Trigonal PSb2Te4 from first principles

PSb2Te4 was built from BiSb2Te4 (R-3m) by replacing Bi by P.

Method
The geometry is from rVV10 (our DFT code, 420 eV cutoff) under symmetry constraints. Single-point runs followed with the hybrid HSE06 (our DFT code). Values from r2SCAN+rVV10 (our DFT code) and rev-vdW-DF2 (VASP) follow a separate relaxation.

Computing times, on virtual CPUs of a shared AMD EPYC server
Method | k-points | One run
rVV10 (our DFT code) | 10×10×10 | 92 s on 1 CPU
rev-vdW-DF2 (VASP) | 10×10×10 | not given
r2SCAN+rVV10 (our DFT code) | 10×10×10 | 74 s on 2 CPUs
HSE06 (our DFT code) | 8×8×8 | 47 s on 16 CPUs
One run is the wall time to compute the 7-atom cell from scratch, at fixed geometry with those k-points, plus any analysis of its bands, orbitals and charges, which differs between methods.

The formation energy's elemental references include orthorhombic P. HSE06 tends to make a metal's bands too wide and its moments too large, so a GGA is often nearer to measurement. The density of states is a broadened average over interpolated bands, and can be 20% or more from the value at the Fermi level itself. The geometry comes from the rVV10 functional, which tends to make lattice constants too large, by up to about 3%.

Structure
The crystal is trigonal (R-3m). Its primitive cell in extended XYZ format, in Å:
7
Lattice="-2.1994 3.8095 0 2.1994 3.8095 0 -2.1994 -1.2698 -13.0191" pbc="T T T"
Sb -2.199 1.27 -9.508
Sb 0 5.079 -3.512
Te 0 2.54 -7.8
Te -2.199 3.809 -5.219
Te 0 2.54 -1.523
Te -2.199 3.809 -11.496
P 0 0 0

Stability
At 0 K, rVV10 finds almost no stiffness against one strain, though local-orbital LDA in the program CP2K finds no imaginary vibration at the zone centre. In rVV10 it is unstable against its elements.

Properties
Formation energy (eV/atom): rVV10 gives 0.058, r2SCAN+rVV10 gives 0.064, rev-vdW-DF2 gives 0.037
Volume per atom (Å³): rVV10 gives 31.17, r2SCAN+rVV10 gives 29.43, rev-vdW-DF2 gives 29.58
Density of states at E_F (states/eV per atom): rVV10 gives 0.60, HSE06 gives 0.48, r2SCAN+rVV10 gives 0.53, rev-vdW-DF2 gives 0.56
Highest phonon at Γ (cm⁻¹): rVV10 gives 173, r2SCAN+rVV10 gives 196

It has no band gap in rVV10, and the states at the Fermi level are mainly Te p, Sb p and P p. It has none in HSE06 either.